Relaxed structures: Mg5In2

The amount of Ga in Mg5In2 was varied, by putting it in place of one In atom (site 2 of 2) in cells of 28 and 14 atoms. In each cell the atoms and the lattice relaxed.

Mg5In2 (C2/m), relaxed in PBE (VASP):
{"group": "C2/m", "cell": {"a": 15.902, "b": 6.233, "c": 7.429, "beta": 117.1}, "sites": [["In", "4i", 0.1206, 0.5, 0.3514], ["In", "4i", 0.1239, 0, 0.891], ["Mg", "4h", 0, 0.249, 0.5], ["Mg", "4i", 0.0864, 0, 0.2482], ["Mg", "4i", 0.0897, 0.5, 0.9242], ["Mg", "8j", 0.2324, 0.2508, 0.7283]]}

Mg5In2 (C2/m), relaxed in r2SCAN+rVV10 (VASP):
{"group": "C2/m", "cell": {"a": 15.656, "b": 6.197, "c": 7.312, "beta": 117.03}, "sites": [["In", "4i", 0.1201, 0.5, 0.3505], ["In", "4i", 0.1238, 0, 0.8904], ["Mg", "4h", 0, 0.2492, 0.5], ["Mg", "4i", 0.087, 0, 0.249], ["Mg", "4i", 0.0911, 0.5, 0.9241], ["Mg", "8j", 0.2323, 0.2507, 0.7275]]}

Mg5In2 (C2/m), relaxed in LDA (SIESTA):
{"group": "C2/m", "cell": {"a": 15.627, "b": 6.119, "c": 7.237, "beta": 117.12}, "sites": [["In", "4i", 0.1204, 0.5, 0.3512], ["In", "4i", 0.124, 0, 0.8907], ["Mg", "4h", 0, 0.2493, 0.5], ["Mg", "4i", 0.0863, 0, 0.2487], ["Mg", "4i", 0.0899, 0.5, 0.9232], ["Mg", "8j", 0.2327, 0.2505, 0.728]]}

Ga substituting for In (site 2 of 2) in Mg5In2 (C2/m), 12.5% Ga, relaxed in PBE (VASP):
28
Lattice="8.0162 -3.096 0.0111 4.5726 3.0926 6.5154 -3.4418 -6.1907 6.5073" pbc="T T T"
Mg 3.391 -1.561 1.695
Mg 0.574 -0.002 1.684
Mg 6.309 -4.623 3.303
Mg 6.301 -1.564 3.302
In 3.806 -6.187 4.158
In 3.774 -0.005 4.175
Mg 1.199 -4.642 4.82
Mg 4.076 -3.088 4.903
Mg 9.111 -1.574 4.887
Mg 1.11 -1.528 4.874
In -1.152 -6.187 5.793
Ga 6.867 -3.1 5.775
Mg 6.195 -6.119 6.027
Mg 6.183 -0.076 6.029
Mg 2.954 -6.202 7.009
Mg 2.958 0.012 7.015
In 2.284 -3.099 7.238
In 10.299 -0.001 7.249
Mg 5.171 -3.099 8.074
Mg -0.044 -4.636 8.2
Mg 7.971 -4.616 8.15
Mg 7.963 -1.576 8.153
In 5.361 -6.199 8.868
In 5.352 0.002 8.867
Mg 2.863 -4.659 9.777
Mg 2.867 -1.543 9.774
Mg 8.56 -6.204 11.335
Mg 5.755 -4.641 11.34

Ga substituting for In (site 2 of 2) in Mg5In2 (C2/m), 12.5% Ga, relaxed in LDA (SIESTA):
28
Lattice="7.8395 -3.0402 0.0146 4.4753 3.0381 6.3777 -3.3647 -6.0841 6.3683" pbc="T T T"
Mg 3.322 -1.534 1.652
Mg 0.568 -0.003 1.668
Mg 6.169 -4.543 3.235
Mg 6.165 -1.534 3.233
In 3.718 -6.078 4.068
In 3.689 -0.007 4.086
Mg 1.168 -4.562 4.727
Mg 3.982 -3.033 4.789
Mg 1.092 -1.505 4.772
Mg 8.915 -1.543 4.788
In -1.138 -6.08 5.671
Ga 6.719 -3.044 5.655
Mg 6.059 -6.019 5.901
Mg 6.049 -0.066 5.9
Mg 2.892 -6.097 6.864
Mg 2.887 0.01 6.872
In 2.24 -3.046 7.086
In 10.088 -0.002 7.096
Mg 5.064 -3.045 7.917
Mg -0.039 -4.56 8.016
Mg 7.8 -4.537 7.977
Mg 7.796 -1.545 7.979
In 5.249 -6.087 8.688
In 5.241 -0.001 8.682
Mg 2.802 -4.577 9.568
Mg 2.808 -1.517 9.567
Mg 8.368 -6.093 11.077
Mg 5.625 -4.561 11.113

Ga substituting for In (site 2 of 2) in Mg5In2 (C2/m), 25% Ga, relaxed in PBE (VASP):
14
Lattice="0 6.1741 0 3.45 0 -6.4974 -7.952 -3.087 0.0318" pbc="T T T"
Mg 1.862 3.087 -5.985
In 1.21 0 -5.753
Mg -1.127 1.564 -4.89
Mg -3.893 3.087 -4.888
Mg -1.127 4.61 -4.89
In -3.704 0 -4.101
Mg -6.206 -1.555 -3.17
Mg -6.206 1.555 -3.17
In -0.802 3.087 -2.364
Mg -3.439 -1.564 -1.589
Mg -0.523 0 -1.649
Mg -3.439 1.564 -1.589
Ga -5.701 3.087 -0.724
Mg -6.369 0 -0.467

Ga substituting for In (site 2 of 2) in Mg5In2 (C2/m), 25% Ga, relaxed in r2SCAN+rVV10 (VASP):
14
Lattice="0 6.1277 0 3.3917 0 -6.3932 -7.8408 -3.0639 0.019" pbc="T T T"
Mg 1.808 3.064 -5.892
In 1.174 0 -5.663
Mg -1.124 1.554 -4.804
Mg -3.849 3.064 -4.817
Mg -1.124 4.574 -4.804
In -3.673 0 -4.053
Mg -6.124 -1.547 -3.132
Mg -6.124 1.547 -3.132
In -0.777 3.064 -2.319
Mg -3.386 -1.552 -1.583
Mg -0.522 0 -1.626
Mg -3.386 1.552 -1.583
Ga -5.62 3.064 -0.725
Mg -6.259 0 -0.467

Ga substituting for In (site 2 of 2) in Mg5In2 (C2/m), 25% Ga, relaxed in LDA (SIESTA):
14
Lattice="0 6.0619 0 3.3617 0 -6.3419 -7.7969 -3.0309 0.0054" pbc="T T T"
Mg 1.791 3.031 -5.843
In 1.155 0 -5.623
Mg -1.13 1.534 -4.771
Mg -3.844 3.031 -4.797
Mg -1.13 4.528 -4.771
In -3.657 0 -4.028
Mg -6.094 -1.527 -3.122
Mg -6.094 1.527 -3.122
In -0.781 3.031 -2.306
Mg -3.365 -1.534 -1.576
Mg -0.513 0 -1.615
Mg -3.365 1.534 -1.576
Ga -5.58 3.031 -0.724
Mg -6.235 0 -0.478
